Relaxed structures: Ru

In pure Ru, every Ru atom was replaced by Mn, Ni, Mo or W. Each began in the structure of Ru, and the atoms and the lattice relaxed within its symmetry.

W (P63/mmc), unstable to distortion according to a learned potential, relaxed in PBE (VASP):
{"group": "P6_3/mmc", "cell": {"a": 2.778, "c": 4.954}, "sites": [["W", "2c", "1/3", "2/3", 0.25]]}
